Crystal record: TiVW2N4 (Amm2)

TiVW2N4 was modelled from TiNbW2N4 (Amm2; itself made from NbN by substitution) by replacing Nb by V.

r2SCAN: meta-GGA DFT, gave the structure
HSE06: hybrid DFT, relaxed for itself

Computing times, on virtual CPUs of a shared AMD EPYC server
Method | k-points | One run
r2SCAN | 13×8×8 | 92 s on 1 CPU
r2SCAN+SOC | 13×8×8 | 64 s on 2 CPUs
HSE06 | 11×7×7 | 66 s on 4 CPUs
One run is the wall time to compute the 8-atom cell from scratch, at fixed geometry with those k-points, plus any analysis of its bands, orbitals and charges, which differs between methods.

The resistivity is only the part that phonons cause in a perfect, ordered crystal, by the Boltzmann equation with harmonic phonons and no thermal expansion. In tests, half of 74 compounds measured 1.1 to 2 times r2SCAN's value, or 1.2 to 2.1 times PBEsol's, in part from their defects. A quarter measured more, carbides often several times as much, and a few about a third less than was computed. Spin-orbit coupling is left out, and can matter with W: in tests with Ta, W, Re, Ir and Pt, leaving it out put the resistivity 4 to 36% low. The mean over directions is the inverse of the mean conductivity, and is near a polycrystal's value. HSE06 tends to make a metal's bands too wide and its moments too large, so a GGA is often nearer to measurement.

Formation energy (eV/atom): r2SCAN gives −1.036, HSE06 gives −0.957
Volume per atom (Å³): r2SCAN gives 9.59, HSE06 gives 9.44
Resistivity from phonons at 300 K (mean over directions), in μΩ cm: r2SCAN gives 22.5

It has no band gap in r2SCAN, and the states at the Fermi level are mainly V d and W d. It has none in HSE06 either.

At 0 K, r2SCAN finds no imaginary vibration in a supercell of 160 atoms.

The crystal is orthorhombic (Amm2). Its primitive cell in JSON:
{"lattice_angstrom": [[2.8362, 0.0, 0.0], [0.0, 2.7572, 4.9054], [0.0, -2.7572, 4.9054]], "species": ["N", "N", "N", "N", "Ti", "V", "W", "W"], "fractional": [[0.0, 0.332, 0.8338], [0.5, 0.0849, 0.5834], [0.0, 0.8338, 0.332], [0.5, 0.5834, 0.0849], [0.5, 0.6652, 0.6652], [0.0, 0.4157, 0.4157], [0.5, 0.1683, 0.1683], [0.0, 0.9167, 0.9167]]}